Relaxed structures: MgHg3Se2Te2

One point defect at a time was put into MgHg3Se2Te2: Hg-on-Mg antisite; Te-on-Se antisite; Hg interstitial. The perfect cell has 32 atoms. Its lattice was held, and the atoms relaxed.

MgHg3Se2Te2 (Cmm2), relaxed in AM05 (VASP):
{"group": "Cmm2", "cell": {"a": 8.909, "b": 8.966, "c": 6.312}, "sites": [["Hg", "2b", 0, 0.5, 0.0066], ["Hg", "4c", 0.25, 0.25, 0.515], ["Mg", "2a", 0, 0, 0.957], ["Se", "4e", 0, 0.2522, 0.7553], ["Te", "4d", 0.2388, 0, 0.2479]]}

MgHg3Se2Te2 (Cmm2), relaxed in r2SCAN+D4 (our DFT code):
{"group": "Cmm2", "cell": {"a": 8.932, "b": 8.946, "c": 6.28}, "sites": [["Hg", "2b", 0, 0.5, 0.0133], ["Hg", "4c", 0.25, 0.25, 0.5161], ["Mg", "2a", 0, 0, 0.9538], ["Se", "4e", 0, 0.2515, 0.7556], ["Te", "4d", 0.2363, 0, 0.2448]]}

MgHg3Se2Te2 (Cmm2), relaxed in MS-PBEl (VASP):
{"group": "Cmm2", "cell": {"a": 8.986, "b": 9.014, "c": 6.324}, "sites": [["Hg", "2b", 0, 0.5, 0.0151], ["Hg", "4c", 0.25, 0.25, 0.5133], ["Mg", "2a", 0, 0, 0.9552], ["Se", "4e", 0, 0.2521, 0.754], ["Te", "4d", 0.2391, 0, 0.2476]]}

MgHg3Se2Te2 (Cmm2), relaxed in LDA (SIESTA):
{"group": "Cmm2", "cell": {"a": 8.793, "b": 8.861, "c": 6.219}, "sites": [["Hg", "2b", 0, 0.5, 0.0261], ["Hg", "4c", 0.25, 0.25, 0.5171], ["Mg", "2a", 0, 0, 0.9344], ["Se", "4e", 0, 0.2608, 0.7558], ["Te", "4d", 0.2298, 0, 0.2469]]}

A neutral Hg-on-Mg antisite in MgHg3Se2Te2 (Cmm2), 32-atom cell, relaxed in r2SCAN (our DFT code):
{"group": "Fmm2", "cell": {"a": 17.929, "b": 17.959, "c": 12.615}, "sites": [["Hg", "4a", 0, 0, 0.0194], ["Hg", "8c", 0, 0.2498, 0.9946], ["Hg", "8d", 0.2486, 0, 0.4947], ["Hg", "16e", 0.125, 0.1254, 0.741], ["Hg", "16e", 0.1259, 0.1255, 0.243], ["Mg", "4a", 0, 0, 0.5223], ["Mg", "8b", 0.25, 0.25, 0.0222], ["Se", "8c", 0, 0.1253, 0.6221], ["Se", "8c", 0, 0.1284, 0.126], ["Se", "16e", 0.2498, 0.1246, 0.1219], ["Te", "8d", 0.1179, 0, 0.3768], ["Te", "8d", 0.1216, 0, 0.875], ["Te", "16e", 0.1314, 0.2494, 0.8781]]}

A neutral Hg-on-Mg antisite in MgHg3Se2Te2 (Cmm2), 32-atom cell, relaxed in PBEsol (our DFT code):
{"group": "Fmm2", "cell": {"a": 17.724, "b": 17.845, "c": 12.554}, "sites": [["Hg", "4a", 0, 0, 0.0162], ["Hg", "8c", 0, 0.2487, 0.9967], ["Hg", "8d", 0.2482, 0, 0.497], ["Hg", "16e", 0.125, 0.1254, 0.7412], ["Hg", "16e", 0.1255, 0.1255, 0.2433], ["Mg", "4a", 0, 0, 0.5238], ["Mg", "8b", 0.25, 0.25, 0.0226], ["Se", "8c", 0, 0.127, 0.6221], ["Se", "8c", 0, 0.1275, 0.125], ["Se", "16e", 0.2496, 0.1234, 0.1222], ["Te", "8d", 0.1178, 0, 0.3758], ["Te", "8d", 0.1223, 0, 0.8738], ["Te", "16e", 0.131, 0.2495, 0.8768]]}

A neutral Hg-on-Mg antisite in MgHg3Se2Te2 (Cmm2), 32-atom cell, relaxed in r2SCAN+D4 (our DFT code):
{"group": "Fmm2", "cell": {"a": 17.864, "b": 17.891, "c": 12.559}, "sites": [["Hg", "4a", 0, 0, 0.0228], ["Hg", "8c", 0, 0.2498, 0.9929], ["Hg", "8d", 0.2488, 0, 0.4928], ["Hg", "16e", 0.125, 0.1252, 0.7408], ["Hg", "16e", 0.1263, 0.1256, 0.2431], ["Mg", "4a", 0, 0, 0.5234], ["Mg", "8b", 0.25, 0.25, 0.0234], ["Se", "8c", 0, 0.1257, 0.6218], ["Se", "8c", 0, 0.1292, 0.1264], ["Se", "16e", 0.2499, 0.1241, 0.1216], ["Te", "8d", 0.1172, 0, 0.3768], ["Te", "8d", 0.1205, 0, 0.8753], ["Te", "16e", 0.1321, 0.2492, 0.8782]]}

A neutral Hg-on-Mg antisite in MgHg3Se2Te2 (Cmm2), 32-atom cell, relaxed in MS-PBEl (VASP):
{"group": "Fmm2", "cell": {"a": 17.971, "b": 18.029, "c": 12.648}, "sites": [["Hg", "4a", 0, 0, 0.0132], ["Hg", "8c", 0, 0.2492, 0.9968], ["Hg", "8d", 0.2486, 0, 0.4959], ["Hg", "16e", 0.1253, 0.1258, 0.2447], ["Hg", "16e", 0.1253, 0.1252, 0.7426], ["Mg", "4a", 0, 0, 0.5211], ["Mg", "8b", 0.25, 0.25, 0.0206], ["Se", "8c", 0, 0.1257, 0.623], ["Se", "8c", 0, 0.1269, 0.125], ["Se", "16e", 0.2495, 0.1243, 0.1225], ["Te", "8d", 0.1196, 0, 0.3751], ["Te", "8d", 0.1227, 0, 0.8741], ["Te", "16e", 0.1294, 0.2493, 0.8765]]}

A neutral Hg-on-Mg antisite in MgHg3Se2Te2 (Cmm2), 32-atom cell, relaxed in LDA (SIESTA):
{"group": "Fmm2", "cell": {"a": 17.585, "b": 17.721, "c": 12.437}, "sites": [["Hg", "4a", 0, 0, 0.0246], ["Hg", "8c", 0, 0.2496, 0.9897], ["Hg", "8d", 0.246, 0, 0.4881], ["Hg", "16e", 0.1255, 0.125, 0.7406], ["Hg", "16e", 0.1257, 0.1265, 0.2428], ["Mg", "4a", 0, 0, 0.5333], ["Mg", "8b", 0.25, 0.25, 0.032], ["Se", "8c", 0, 0.1301, 0.6228], ["Se", "8c", 0, 0.1308, 0.1243], ["Se", "16e", 0.2496, 0.1199, 0.1216], ["Te", "8d", 0.1129, 0, 0.3744], ["Te", "8d", 0.1197, 0, 0.8749], ["Te", "16e", 0.1345, 0.249, 0.8775]]}

A neutral Te-on-Se antisite in MgHg3Se2Te2 (Cmm2), 32-atom cell, relaxed in r2SCAN (our DFT code):
32
Lattice="0 8.9645 6.3074 0 -8.9645 6.3074 8.9793 0 6.3074" pbc="T T T"
Te 0.019 2.108 1.523
Te 0.035 -2.112 1.56
Hg 2.283 -2.22 3.266
Hg 2.244 2.207 3.263
Se 2.149 -4.482 4.742
Se 2.243 -0.003 4.785
Hg 4.503 0 6.354
Hg 0.135 4.482 6.426
Te 0.019 -2.108 7.831
Te 4.489 2.344 7.837
Te 4.489 6.62 7.837
Te 4.482 -6.638 7.878
Te 4.482 -2.327 7.878
Te 0.035 2.112 7.867
Hg 6.768 -6.682 9.536
Hg 6.768 -2.282 9.536
Hg 6.751 2.171 9.518
Hg 2.244 -2.207 9.57
Hg 2.283 2.22 9.574
Se 2.265 -4.482 11.042
Se 6.719 -8.923 11.051
Se 6.724 -4.482 11.078
Se 2.243 0.003 11.093
Se 6.719 -0.041 11.051
Te 6.738 4.482 11.116
Mg 4.481 -4.482 12.34
Mg 8.959 0.009 12.323
Mg 4.285 4.482 12.441
Hg 8.925 -4.482 12.708
Hg 4.503 0 12.661
Hg 6.751 -2.171 15.825
Mg 8.959 -0.009 18.63

A neutral Te-on-Se antisite in MgHg3Se2Te2 (Cmm2), 32-atom cell, relaxed in PBEsol (our DFT code):
32
Lattice="0 8.8619 6.2769 0 -8.8619 6.2769 8.9227 0 6.2769" pbc="T T T"
Te 0.025 2.079 1.528
Te 0.035 -2.08 1.566
Hg 2.268 -2.192 3.25
Hg 2.233 2.188 3.248
Se 2.101 -4.431 4.707
Se 6.649 0.037 4.719
Se 2.218 4.431 4.714
Se 2.259 -0.001 4.761
Hg 4.474 -0.002 6.326
Hg 0.122 4.431 6.401
Te 0.025 -2.079 7.805
Te 0.035 2.08 7.843
Te 4.463 2.322 7.814
Te 4.463 6.54 7.814
Te 4.458 -6.556 7.852
Te 4.458 -2.306 7.852
Hg 6.725 -6.61 9.495
Hg 6.725 -2.252 9.495
Hg 2.233 -2.188 9.525
Hg 6.713 2.146 9.464
Hg 2.268 2.192 9.527
Se 6.708 -4.431 11.023
Se 2.259 0.001 11.038
Se 6.649 -0.037 10.996
Te 6.71 4.431 11.065
Mg 8.904 0.012 12.239
Mg 4.451 -4.431 12.26
Mg 4.247 4.431 12.357
Hg 8.873 -4.431 12.642
Hg 4.474 0.002 12.603
Hg 6.713 -2.146 15.741
Mg 8.904 -0.012 18.516

A neutral Te-on-Se antisite in MgHg3Se2Te2 (Cmm2), 32-atom cell, relaxed in r2SCAN+D4 (our DFT code):
32
Lattice="0 8.9319 6.2796 0 -8.9319 6.2796 8.9456 0 6.2796" pbc="T T T"
Te 0.017 2.091 1.514
Te 0.036 -2.091 1.551
Hg 2.277 -2.202 3.256
Hg 2.232 2.19 3.25
Se 2.128 -4.466 4.711
Se 2.241 -0.002 4.776
Hg 4.502 -0.001 6.34
Hg 0.152 4.466 6.417
Te 4.461 -6.603 7.84
Te 4.461 -2.328 7.84
Te 0.017 -2.091 7.793
Te 0.036 2.091 7.831
Te 4.471 2.346 7.801
Te 4.471 6.586 7.801
Hg 6.743 -6.648 9.49
Hg 6.743 -2.284 9.49
Hg 2.232 -2.19 9.53
Hg 2.277 2.202 9.535
Hg 6.725 2.174 9.478
Hg 6.725 6.758 9.478
Se 6.686 -8.889 10.993
Se 2.249 -4.466 10.985
Se 6.703 -4.466 11.035
Se 6.686 -0.043 10.993
Se 2.241 0.002 11.056
Te 6.719 4.466 11.083
Mg 4.459 -4.466 12.272
Mg 8.918 0.009 12.254
Mg 4.259 4.466 12.37
Hg 4.502 0.001 12.62
Hg 8.899 -4.466 12.665
Mg 8.918 -0.009 18.533

A neutral Te-on-Se antisite in MgHg3Se2Te2 (Cmm2), 32-atom cell, relaxed in MS-PBEl (VASP):
32
Lattice="0 8.9856 6.3238 0 -8.9856 6.3238 9.0144 0 6.3238" pbc="T T T"
Te 0.013 2.135 1.545
Te 0.027 -2.141 1.575
Hg 2.28 -2.212 3.252
Hg 2.245 2.208 3.257
Se 2.156 -4.493 4.734
Se 2.268 -0.002 4.795
Hg 4.545 0.001 6.395
Hg 0.112 4.493 6.438
Te 4.494 -6.67 7.915
Te 4.494 -2.315 7.915
Te 0.013 -2.135 7.869
Te 0.027 2.141 7.899
Te 4.506 2.332 7.878
Te 4.506 6.654 7.878
Hg 6.788 -6.694 9.545
Hg 6.788 -2.292 9.545
Hg 6.777 2.198 9.535
Hg 6.777 6.788 9.535
Hg 2.245 -2.208 9.58
Hg 2.28 2.212 9.575
Se 6.741 -8.95 11.065
Se 2.259 -4.493 11.066
Se 6.765 -4.493 11.103
Se 2.268 0.002 11.119
Se 6.741 -0.035 11.065
Te 6.775 4.493 11.135
Mg 4.498 -4.493 12.373
Mg 8.997 0.008 12.358
Mg 4.299 4.493 12.477
Hg 8.989 -4.493 12.749
Hg 4.545 -0.001 12.719
Mg 8.997 -0.008 18.681

A neutral Te-on-Se antisite in MgHg3Se2Te2 (Cmm2), 32-atom cell, relaxed in LDA (SIESTA):
32
Lattice="0 8.7926 6.2186 0 -8.7926 6.2186 8.8605 0 6.2186" pbc="T T T"
Te 0.048 -1.988 1.538
Te 0.044 1.996 1.508
Hg 2.278 -2.129 3.223
Hg 2.252 2.134 3.224
Se 1.965 -4.396 4.588
Se 6.511 0.042 4.627
Se 2.111 4.396 4.627
Se 2.281 0.001 4.771
Hg 4.477 0.003 6.381
Hg 0.165 4.396 6.464
Te 0.044 -1.996 7.726
Te 4.454 2.376 7.743
Te 4.454 6.417 7.743
Te 4.446 -6.432 7.765
Te 4.446 -2.361 7.765
Te 0.048 1.988 7.757
Hg 6.707 -6.514 9.414
Hg 6.707 -2.278 9.414
Hg 2.252 -2.134 9.443
Hg 2.278 2.129 9.441
Hg 6.702 2.176 9.395
Hg 6.702 6.617 9.395
Se 6.511 -0.042 10.845
Se 6.696 -4.396 10.976
Se 2.281 -0.001 10.989
Te 6.682 4.396 11.043
Mg 4.359 -4.396 12.028
Mg 8.781 0.006 11.997
Mg 4.12 4.396 12.114
Hg 8.849 -4.396 12.637
Hg 4.477 -0.003 12.6
Mg 8.781 -0.006 18.216

A neutral Hg interstitial in MgHg3Se2Te2 (Cmm2), 32-atom cell, relaxed in r2SCAN (our DFT code):
33
Lattice="0 8.9645 6.3074 0 -8.9645 6.3074 8.9793 0 6.3074" pbc="T T T"
Te 0.029 2.118 1.645
Hg 2.433 2.244 3.504
Se 2.203 -0.17 4.598
Se 6.691 -0.002 5
Se 2.191 4.482 4.954
Mg 0.058 -0.067 6.026
Hg 4.089 -0.076 6.421
Hg 2.165 -4.482 7.678
Te 4.695 2.317 7.706
Te 0.109 2.123 7.773
Te 0.109 6.841 7.773
Te 4.652 -6.664 7.956
Te 4.652 -2.301 7.956
Te 0.029 -2.118 7.952
Hg 2.447 2.576 9.276
Hg 2.447 6.388 9.276
Hg 6.951 -1.944 9.57
Hg 6.776 2.022 9.648
Hg 6.776 6.942 9.648
Hg 2.433 -2.244 9.811
Se 6.705 -4.482 10.803
Se 2.203 0.17 10.905
Se 6.643 4.482 10.918
Se 2.274 4.482 11.03
Se 6.691 0.002 11.307
Mg 4.564 -4.482 12.226
Mg 0.058 0.067 12.334
Mg 4.523 4.482 12.366
Hg 4.089 0.076 12.728
Hg 8.558 4.482 12.714
Hg 8.2 -4.482 12.915
Te 4.695 -2.317 14.013
Hg 6.951 1.944 15.877

A neutral Hg interstitial in MgHg3Se2Te2 (Cmm2), 32-atom cell, relaxed in PBEsol (our DFT code):
33
Lattice="0 8.8619 6.2769 0 -8.8619 6.2769 8.9227 0 6.2769" pbc="T T T"
Te 0.008 2.083 1.635
Hg 2.344 2.213 3.409
Se 2.269 -0.137 4.622
Se 6.641 -0.011 4.934
Se 2.142 4.431 4.875
Mg 0.072 -0.069 5.955
Hg 4.21 -0.055 6.411
Hg 2.104 -4.431 7.563
Te 4.629 2.33 7.722
Te 0.094 2.056 7.766
Te 0.094 6.806 7.766
Te 4.585 -6.533 7.903
Te 4.585 -2.329 7.903
Te 0.008 -2.083 7.912
Hg 2.383 2.409 9.325
Hg 2.383 6.452 9.325
Hg 6.851 -1.968 9.514
Hg 6.7 2.069 9.608
Hg 6.7 6.793 9.608
Hg 2.344 -2.213 9.686
Se 6.654 -4.431 10.754
Se 2.269 0.137 10.899
Se 6.721 4.431 10.92
Se 2.264 4.431 10.953
Se 6.641 0.011 11.211
Mg 4.498 -4.431 12.152
Mg 0.072 0.069 12.232
Mg 4.528 4.431 12.227
Hg 4.21 0.055 12.688
Hg 8.693 4.431 12.688
Hg 8.105 -4.431 12.88
Te 4.629 -2.33 13.999
Hg 6.851 1.968 15.791

A neutral Hg interstitial in MgHg3Se2Te2 (Cmm2), 32-atom cell, relaxed in AM05 (VASP):
33
Lattice="0 8.9093 6.3121 0 -8.9093 6.3121 8.966 0 6.3121" pbc="T T T"
Hg 2.316 2.214 3.388
Se 2.287 -0.105 4.683
Se 6.708 -0.015 4.918
Se 2.184 4.455 4.864
Mg 0.073 -0.041 6.01
Hg 4.318 -0.024 6.417
Hg 2.128 -4.455 7.585
Te 0.08 2.081 7.829
Te 4.613 2.349 7.789
Te 0.08 6.829 7.829
Te 4.58 -6.592 7.928
Te 4.58 -2.317 7.928
Te 8.943 2.085 7.946
Hg 2.364 2.38 9.419
Hg 2.364 6.53 9.419
Hg 6.841 -2.006 9.546
Hg 2.316 -2.214 9.7
Hg 6.711 2.122 9.654
Hg 6.711 6.788 9.654
Se 6.674 -4.455 10.852
Se 2.287 0.105 10.995
Se 2.319 4.455 11.005
Se 6.772 4.455 11.025
Se 6.708 0.015 11.23
Mg 4.515 -4.455 12.256
Mg 0.073 0.041 12.322
Mg 4.562 4.455 12.32
Hg 4.318 0.024 12.729
Hg 8.821 4.455 12.747
Hg 8.185 -4.455 12.944
Te 4.613 -2.349 14.101
Te 8.943 -2.085 14.258
Hg 6.841 2.006 15.858

A neutral Hg interstitial in MgHg3Se2Te2 (Cmm2), 32-atom cell, relaxed in r2SCAN+D4 (our DFT code):
33
Lattice="0 8.9319 6.2796 0 -8.9319 6.2796 8.9456 0 6.2796" pbc="T T T"
Te 0.041 2.111 1.642
Hg 2.446 2.235 3.512
Se 2.182 -0.188 4.56
Se 2.233 -4.466 4.715
Se 6.647 0 4.996
Se 2.174 4.466 4.953
Mg 0.05 -0.075 5.995
Hg 4.035 -0.09 6.4
Hg 2.161 -4.466 7.67
Te 0.12 2.117 7.725
Te 4.693 2.302 7.655
Te 0.12 6.815 7.725
Te 4.649 -6.637 7.931
Te 4.649 -2.295 7.931
Te 0.041 -2.111 7.922
Hg 2.459 2.596 9.218
Hg 2.459 6.336 9.218
Hg 6.955 -1.923 9.532
Hg 6.76 2 9.606
Hg 2.446 -2.235 9.791
Se 6.69 -4.466 10.735
Se 2.182 0.188 10.84
Se 6.589 4.466 10.851
Se 6.647 0 11.276
Mg 4.555 -4.466 12.156
Mg 0.05 0.075 12.275
Mg 4.486 4.466 12.315
Hg 4.035 0.09 12.68
Hg 8.478 4.466 12.658
Hg 8.17 -4.466 12.852
Te 4.693 -2.302 13.934
Hg 6.955 1.923 15.812
Hg 6.76 -2 15.886

A neutral Hg interstitial in MgHg3Se2Te2 (Cmm2), 32-atom cell, relaxed in MS-PBEl (VASP):
33
Lattice="0 8.9856 6.3238 0 -8.9856 6.3238 9.0144 0 6.3238" pbc="T T T"
Te 0.038 2.159 1.653
Hg 2.38 2.263 3.505
Se 2.26 -0.145 4.627
Se 6.746 -0.013 4.993
Se 2.213 4.493 4.965
Mg 0.09 -0.062 6.044
Hg 4.136 -0.079 6.474
Hg 2.176 -4.493 7.629
Te 0.072 2.131 7.834
Te 4.707 2.303 7.76
Te 0.072 6.855 7.834
Te 4.619 -6.658 7.986
Te 4.619 -2.327 7.986
Te 0.038 -2.159 7.977
Hg 2.423 2.576 9.263
Hg 2.423 6.409 9.263
Hg 6.897 -1.937 9.567
Hg 6.813 2.029 9.644
Hg 2.38 -2.263 9.829
Se 6.735 -4.493 10.84
Se 6.745 4.493 10.948
Se 2.26 0.145 10.95
Se 2.346 4.493 11.022
Se 6.746 0.013 11.317
Mg 4.593 -4.493 12.278
Mg 0.09 0.062 12.368
Mg 4.596 4.493 12.365
Hg 4.136 0.079 12.798
Hg 8.607 4.493 12.805
Hg 8.214 -4.493 12.951
Te 4.707 -2.303 14.084
Hg 6.897 1.937 15.89
Hg 6.813 -2.029 15.968

A neutral Hg interstitial in MgHg3Se2Te2 (Cmm2), 32-atom cell, relaxed in LDA (SIESTA):
33
Lattice="0 8.7926 6.2186 0 -8.7926 6.2186 8.8605 0 6.2186" pbc="T T T"
Hg 2.262 2.255 3.359
Se 2.319 -0.14 4.493
Se 2.124 -4.396 4.737
Se 2.101 4.396 4.938
Se 6.556 -0.025 4.971
Mg 0.12 -0.038 5.776
Hg 4.112 -0.043 6.409
Hg 2.15 -4.396 7.617
Te 4.579 2.375 7.623
Te 0.087 2.011 7.674
Te 0.087 6.782 7.674
Te 8.841 1.957 7.829
Te 4.574 -6.478 7.87
Te 4.574 -2.314 7.87
Hg 2.342 2.468 9.227
Hg 2.342 6.324 9.227
Hg 6.825 -1.92 9.471
Hg 6.607 2.008 9.502
Hg 6.607 6.785 9.502
Hg 2.262 -2.255 9.578
Se 6.79 -4.396 10.653
Se 2.319 0.14 10.712
Se 6.654 4.396 10.759
Se 6.556 0.025 11.19
Mg 4.557 -4.396 11.896
Mg 0.12 0.038 11.995
Mg 4.478 4.396 12.093
Hg 4.112 0.043 12.627
Hg 8.515 4.396 12.611
Hg 8.3 -4.396 12.774
Te 4.579 -2.375 13.842
Te 8.841 -1.957 14.047
Hg 6.825 1.92 15.689
